Crystal record: ScAl4N5 (I-4m2)

The starting structure is that of AlN (F-43m), with 1/5 of the Al replaced by Sc in one ordered arrangement.

VASP relaxed the cell in r2SCAN, with PBE PAW potentials (N, Al, Sc_sv), a 520 eV cutoff, Gaussian smearing of 0.02 eV. That geometry also served for the hybrid HSE06 (VASP).

Computing times, on virtual CPUs of a shared AMD EPYC server
Method | k-points | One run
r2SCAN (VASP) | 8×8×8 | 4.4 min on 1 CPU
MS2 (VASP) | 8×8×8 | 6.4 min on 1 CPU
MS0 (VASP) | 8×8×8 | 4.6 min on 1 CPU
B3PW91 (VASP) | 4×4×4 | 11 min on 6 CPUs
HSE06 (VASP) | 4×4×4 | 12 min on 6 CPUs
One run is the wall time to compute the 10-atom cell from scratch, at fixed geometry with those k-points, plus any analysis of its bands, orbitals and charges, which differs between methods.

For the thermal conductivity, force constants were fitted to randomly displaced supercells, with k-meshes of their own, for the phonons' Boltzmann equation with three-phonon, four-phonon and isotope scattering. The crystal is perfect, ordered and at its 0 K volume, and conduction and scattering by electrons are left out. With r2SCAN or PBEsol, half of about 90 measured crystals came within a fifth and nine in ten within a factor of 2, not counting the softest and most anharmonic, for which no value is given. Where no program gave Born charges under r2SCAN, PBEsol's were used, which in eleven tests changed a value by up to 4%. A random alloy can conduct several times less than an ordered one, and tens of times less if its masses differ widely. A learned potential lacks long-range dipole forces, and is typically 10 to 25% from DFT.

The crystal is tetragonal (I-4m2). Its primitive cell in JSON:
{"lattice_angstrom": [[0.0, -3.1543, 0.0], [-3.1543, 0.0, 0.0], [1.5772, -1.5772, -11.225]], "species": ["N", "N", "N", "N", "N", "Al", "Al", "Al", "Al", "Sc"], "fractional": [[0.4404, 0.0596, 0.1193], [0.8449, 0.6551, 0.3102], [0.25, 0.25, 0.5], [0.6551, 0.8449, 0.6898], [0.0596, 0.4404, 0.8807], [0.3926, 0.6074, 0.2148], [0.7975, 0.2025, 0.4051], [0.2025, 0.7975, 0.5949], [0.6074, 0.3926, 0.7852], [0.0, 0.0, 0.0]]}

Method | Band gap (eV) | Formation energy (eV/atom) | Volume per atom (Å³) | Mean lattice thermal conductivity at 300 K (W/(m K))
r2SCAN | 3.05 | −1.649 | 11.17 | 103.6
HSE06 | 3.78 | n/a | n/a | n/a

In r2SCAN the gap is nearly direct; the valence edge is mainly N p.

A sample of this composition has been made, with a cell that fits P63mc (Schörmann et al., 2025).

At 0 K, r2SCAN finds no imaginary vibration at the zone centre.